Relaxed structures: SnSiGe2

In SnSiGe2, every Sn atom was replaced by Zr or Pb. Each began in the structure of SnSiGe2, and the atoms and the lattice relaxed within its symmetry.

SnSiGe2 (C2/m), relaxed in r2SCAN (our DFT code):
{"group": "C2/m", "cell": {"a": 13.725, "b": 4.111, "c": 7.146, "beta": 99.84}, "sites": [["Ge", "4i", 0.0905, 0, 0.017], ["Ge", "4i", 0.0909, 0.5, 0.542], ["Si", "4i", 0.1448, 0, 0.7158], ["Sn", "4i", 0.1625, 0.5, 0.2197]]}

SnSiGe2 (C2/m), relaxed in PBEsol (our DFT code):
{"group": "C2/m", "cell": {"a": 13.7, "b": 4.104, "c": 7.134, "beta": 99.85}, "sites": [["Ge", "4i", 0.0906, 0, 0.0168], ["Ge", "4i", 0.0911, 0.5, 0.5418], ["Si", "4i", 0.1449, 0, 0.7154], ["Sn", "4i", 0.1628, 0.5, 0.2199]]}

SnSiGe2 (C2/m), relaxed in vdW-DF3-opt1 (Quantum ESPRESSO):
{"group": "C2/m", "cell": {"a": 13.685, "b": 4.099, "c": 7.122, "beta": 99.86}, "sites": [["Ge", "4i", 0.0903, 0, 0.0174], ["Ge", "4i", 0.0907, 0.5, 0.5414], ["Si", "4i", 0.1449, 0, 0.7155], ["Sn", "4i", 0.1621, 0.5, 0.2197]]}

SnSiGe2 (C2/m), relaxed in r2SCAN+rVV10 (our DFT code):
{"group": "C2/m", "cell": {"a": 13.68, "b": 4.097, "c": 7.122, "beta": 99.84}, "sites": [["Ge", "4i", 0.0905, 0, 0.017], ["Ge", "4i", 0.0909, 0.5, 0.5419], ["Si", "4i", 0.1448, 0, 0.7157], ["Sn", "4i", 0.1626, 0.5, 0.2198]]}

SnSiGe2 (C2/m), relaxed in HISS (our DFT code):
{"group": "C2/m", "cell": {"a": 13.638, "b": 4.087, "c": 7.102, "beta": 99.86}, "sites": [["Ge", "4i", 0.0906, 0, 0.0175], ["Ge", "4i", 0.091, 0.5, 0.5418], ["Si", "4i", 0.1452, 0, 0.7159], ["Sn", "4i", 0.1622, 0.5, 0.2197]]}

SnSiGe2 (C2/m), relaxed in HSE06 (our DFT code):
{"group": "C2/m", "cell": {"a": 13.726, "b": 4.113, "c": 7.148, "beta": 99.85}, "sites": [["Ge", "4i", 0.0906, 0, 0.0173], ["Ge", "4i", 0.0911, 0.5, 0.5418], ["Si", "4i", 0.1452, 0, 0.7158], ["Sn", "4i", 0.1625, 0.5, 0.2197]]}

SnSiGe2 (C2/m), relaxed in LDA (CP2K):
{"group": "C2/m", "cell": {"a": 13.508, "b": 4.053, "c": 7.036, "beta": 99.9}, "sites": [["Ge", "4i", 0.0907, 0, 0.0179], ["Ge", "4i", 0.091, 0.5, 0.5414], ["Si", "4i", 0.1456, 0, 0.7158], ["Sn", "4i", 0.162, 0.5, 0.2196]]}

PbSiGe2 (C2/m), relaxed in PBEsol (our DFT code):
{"group": "C2/m", "cell": {"a": 13.972, "b": 4.128, "c": 7.294, "beta": 99.39}, "sites": [["Ge", "4i", 0.0883, 0, 0.011], ["Ge", "4i", 0.0891, 0.5, 0.5445], ["Pb", "4i", 0.1654, 0.5, 0.2222], ["Si", "4i", 0.1401, 0, 0.7142]]}

PbSiGe2 (C2/m), relaxed in vdW-DF3-opt1 (Quantum ESPRESSO):
{"group": "C2/m", "cell": {"a": 13.955, "b": 4.128, "c": 7.281, "beta": 99.44}, "sites": [["Ge", "4i", 0.088, 0, 0.0116], ["Ge", "4i", 0.0888, 0.5, 0.544], ["Pb", "4i", 0.1648, 0.5, 0.222], ["Si", "4i", 0.14, 0, 0.7143]]}

PbSiGe2 (C2/m), relaxed in r2SCAN+rVV10 (our DFT code):
{"group": "C2/m", "cell": {"a": 13.924, "b": 4.129, "c": 7.268, "beta": 99.52}, "sites": [["Ge", "4i", 0.0883, 0, 0.0119], ["Ge", "4i", 0.0891, 0.5, 0.5449], ["Pb", "4i", 0.1651, 0.5, 0.222], ["Si", "4i", 0.14, 0, 0.7148]]}

PbSiGe2 (C2/m), relaxed in HISS (our DFT code):
{"group": "C2/m", "cell": {"a": 13.846, "b": 4.132, "c": 7.201, "beta": 99.68}, "sites": [["Ge", "4i", 0.089, 0, 0.0139], ["Ge", "4i", 0.0895, 0.5, 0.5446], ["Pb", "4i", 0.164, 0.5, 0.2207], ["Si", "4i", 0.1417, 0, 0.715]]}

PbSiGe2 (C2/m), relaxed in HSE06 (our DFT code):
{"group": "C2/m", "cell": {"a": 13.949, "b": 4.158, "c": 7.27, "beta": 99.62}, "sites": [["Ge", "4i", 0.0889, 0, 0.0132], ["Ge", "4i", 0.0895, 0.5, 0.5448], ["Pb", "4i", 0.1644, 0.5, 0.221], ["Si", "4i", 0.1411, 0, 0.715]]}

PbSiGe2 (C2/m), relaxed in LDA (CP2K):
{"group": "C2/m", "cell": {"a": 13.678, "b": 4.085, "c": 7.131, "beta": 99.74}, "sites": [["Ge", "4i", 0.0893, 0, 0.0144], ["Ge", "4i", 0.0898, 0.5, 0.5436], ["Pb", "4i", 0.1635, 0.5, 0.2208], ["Si", "4i", 0.1422, 0, 0.715]]}

PbSiGe2 (C2/m), held on the lattice of SnSiGe2, relaxed in r2SCAN (our DFT code):
{"group": "C2/m", "cell": {"a": 13.722, "b": 4.115, "c": 7.14, "beta": 99.9}, "sites": [["Ge", "4i", 0.0887, 0, 0.013], ["Ge", "4i", 0.0895, 0.5, 0.5453], ["Pb", "4i", 0.1652, 0.5, 0.2218], ["Si", "4i", 0.1398, 0, 0.714]]}

PbSiGe2 (C2/m), held on the lattice of SnSiGe2, relaxed in PBEsol (our DFT code):
{"group": "C2/m", "cell": {"a": 13.699, "b": 4.108, "c": 7.127, "beta": 99.93}, "sites": [["Ge", "4i", 0.0888, 0, 0.0125], ["Ge", "4i", 0.0896, 0.5, 0.5447], ["Pb", "4i", 0.1656, 0.5, 0.222], ["Si", "4i", 0.1398, 0, 0.7131]]}

PbSiGe2 (C2/m), held on the lattice of SnSiGe2, relaxed in r2SCAN+rVV10 (our DFT code):
{"group": "C2/m", "cell": {"a": 13.679, "b": 4.099, "c": 7.116, "beta": 99.88}, "sites": [["Ge", "4i", 0.0887, 0, 0.0131], ["Ge", "4i", 0.0895, 0.5, 0.5451], ["Pb", "4i", 0.1653, 0.5, 0.2219], ["Si", "4i", 0.1399, 0, 0.7138]]}

PbSiGe2 (C2/m), held on the lattice of SnSiGe2, relaxed in HSE06 (our DFT code):
{"group": "C2/m", "cell": {"a": 13.722, "b": 4.117, "c": 7.143, "beta": 99.9}, "sites": [["Ge", "4i", 0.0892, 0, 0.0137], ["Ge", "4i", 0.0898, 0.5, 0.5448], ["Pb", "4i", 0.1647, 0.5, 0.2212], ["Si", "4i", 0.141, 0, 0.7142]]}

PbSiGe2 (C2/m), held on the lattice of SnSiGe2, relaxed in LDA (CP2K):
{"group": "C2/m", "cell": {"a": 13.505, "b": 4.057, "c": 7.03, "beta": 99.97}, "sites": [["Ge", "4i", 0.0895, 0, 0.0151], ["Ge", "4i", 0.09, 0.5, 0.5437], ["Pb", "4i", 0.1636, 0.5, 0.2208], ["Si", "4i", 0.1421, 0, 0.7145]]}
